Relaxed structures: Ti3Ta3Al2C4

Biaxial strain was applied to Ti3Ta3Al2C4 in the (11-20) plane. Positive strain is tensile. The atoms and the rest of the lattice relaxed, so that the only stress is the imposed one.

Ti3Ta3Al2C4 (P-3m1), -1.6% biaxial strain in the (11-20) plane, relaxed in PBE (GPAW):
{"group": "C2/m", "cell": {"a": 5.278, "b": 3.123, "c": 18.632, "beta": 90.0}, "sites": [["Al", "4i", 0.0066, 0, 0.244], ["C", "4i", 0.1651, 0.5, 0.5706], ["C", "4i", 0.1662, 0.5, 0.9316], ["Ta", "2c", 0, 0, 0.5], ["Ta", "4i", 0.1707, 0.5, 0.3629], ["Ti", "2a", 0, 0, 0], ["Ti", "4i", 0.1683, 0.5, 0.1258]]}

Ti3Ta3Al2C4 (P-3m1), -0.8% biaxial strain in the (11-20) plane, relaxed in PBE (GPAW):
{"group": "C2/m", "cell": {"a": 5.321, "b": 3.11, "c": 18.784, "beta": 90.0}, "sites": [["Al", "4i", 0.0031, 0, 0.2444], ["C", "4i", 0.1659, 0.5, 0.5703], ["C", "4i", 0.1665, 0.5, 0.9318], ["Ta", "2c", 0, 0, 0.5], ["Ta", "4i", 0.1687, 0.5, 0.3635], ["Ti", "2a", 0, 0, 0], ["Ti", "4i", 0.1674, 0.5, 0.1253]]}

Ti3Ta3Al2C4 (P-3m1), +0.8% biaxial strain in the (11-20) plane, relaxed in PBE (GPAW):
{"group": "C2/m", "cell": {"a": 5.407, "b": 3.085, "c": 19.087, "beta": 90.0}, "sites": [["Al", "4i", 0.0027, 0, 0.7548], ["C", "4i", 0.1668, 0.5, 0.9321], ["C", "4i", 0.1673, 0.5, 0.5697], ["Ta", "2c", 0, 0, 0.5], ["Ta", "4i", 0.1647, 0.5, 0.3648], ["Ti", "2a", 0, 0, 0], ["Ti", "4i", 0.1661, 0.5, 0.1244]]}

Ti3Ta3Al2C4 (P-3m1), +1.6% biaxial strain in the (11-20) plane, relaxed in PBE (GPAW):
{"group": "C2/m", "cell": {"a": 5.45, "b": 3.074, "c": 19.238, "beta": 90.0}, "sites": [["Al", "4i", 0.0049, 0, 0.7543], ["C", "4i", 0.1668, 0.5, 0.9322], ["C", "4i", 0.168, 0.5, 0.5693], ["Ta", "2c", 0, 0, 0.5], ["Ta", "4i", 0.1629, 0.5, 0.3654], ["Ti", "2a", 0, 0, 0], ["Ti", "4i", 0.1657, 0.5, 0.1239]]}

Ti3Ta3Al2C4 (P-3m1), +1.6% biaxial strain in the (11-20) plane, other dimensions held, relaxed in PBE (GPAW):
{"group": "C2/m", "cell": {"a": 5.45, "b": 3.097, "c": 19.238, "beta": 90.0}, "sites": [["Al", "4i", 0.0033, 0, 0.7542], ["C", "4i", 0.1667, 0.5, 0.9322], ["C", "4i", 0.1675, 0.5, 0.5693], ["Ta", "2c", 0, 0, 0.5], ["Ta", "4i", 0.1641, 0.5, 0.3657], ["Ti", "2a", 0, 0, 0], ["Ti", "4i", 0.1661, 0.5, 0.1238]]}
